Relaxed structures: Bi2Sb2SeTe5

In Bi2Sb2SeTe5, every Bi atom was replaced by Sc or In. Each began in the structure of Bi2Sb2SeTe5, and the atoms and the lattice relaxed within its symmetry.

Bi2Sb2SeTe5 (Cm), relaxed in PBE+D3(BJ) (VASP):
{"group": "Cm", "cell": {"a": 19.994, "b": 4.293, "c": 7.434, "beta": 97.37}, "sites": [["Bi", "2a", 0.1031, 0, 0.7084], ["Bi", "2a", 0.3972, 0.5, 0.2977], ["Sb", "2a", 0.1023, 0.5, 0.1938], ["Sb", "2a", 0.402, 0, 0.8001], ["Se", "2a", 0.1785, 0.5, 0.9059], ["Te", "2a", 0.0008, 0, 0.0018], ["Te", "2a", 0.0034, 0.5, 0.5001], ["Te", "2a", 0.1888, 0, 0.3882], ["Te", "2a", 0.3112, 0, 0.0885], ["Te", "2a", 0.3129, 0.5, 0.6156]]}

Sc2Sb2SeTe5 (Cm), relaxed in PBE+D3(BJ) (VASP):
{"group": "Cm", "cell": {"a": 20.146, "b": 4.112, "c": 7.194, "beta": 96.46}, "sites": [["Sb", "2a", 0.1029, 0.5, 0.1995], ["Sb", "2a", 0.3975, 0, 0.8056], ["Sc", "2a", 0.0883, 0, 0.6997], ["Sc", "2a", 0.4049, 0.5, 0.2881], ["Se", "2a", 0.3361, 0, 0.1281], ["Te", "2a", 0.1744, 0.5, 0.8757], ["Te", "2a", 0.181, 0, 0.4152], ["Te", "2a", 0.3185, 0.5, 0.5875], ["Te", "2a", 0.4968, 0, 0.4998], ["Te", "2a", 0.4997, 0.5, 0.0008]]}

In2Sb2SeTe5 (Cm), relaxed in PBE+D3(BJ) (VASP):
{"group": "Cm", "cell": {"a": 19.61, "b": 4.205, "c": 7.308, "beta": 96.85}, "sites": [["In", "2a", 0.1027, 0, 0.7095], ["In", "2a", 0.4, 0.5, 0.3047], ["Sb", "2a", 0.1017, 0.5, 0.1898], ["Sb", "2a", 0.4006, 0, 0.8006], ["Se", "2a", 0.174, 0.5, 0.8889], ["Te", "2a", 0.0012, 0, 0.9981], ["Te", "2a", 0.0014, 0.5, 0.4946], ["Te", "2a", 0.1876, 0, 0.3985], ["Te", "2a", 0.3128, 0.5, 0.6093], ["Te", "2a", 0.318, 0, 0.1059]]}

In2Sb2SeTe5 (Cm), held on the lattice of Bi2Sb2SeTe5, relaxed in PBE+D3(BJ) (VASP):
{"group": "Cm", "cell": {"a": 20.001, "b": 4.29, "c": 7.436, "beta": 97.33}, "sites": [["In", "2a", 0.102, 0, 0.7128], ["In", "2a", 0.402, 0.5, 0.3052], ["Sb", "2a", 0.0996, 0.5, 0.1904], ["Sb", "2a", 0.4016, 0, 0.7996], ["Se", "2a", 0.17, 0.5, 0.8904], ["Te", "2a", 0.0011, 0.5, 0.4933], ["Te", "2a", 0.0014, 0, 0.9955], ["Te", "2a", 0.1829, 0, 0.4001], ["Te", "2a", 0.3166, 0.5, 0.6065], ["Te", "2a", 0.3227, 0, 0.1062]]}
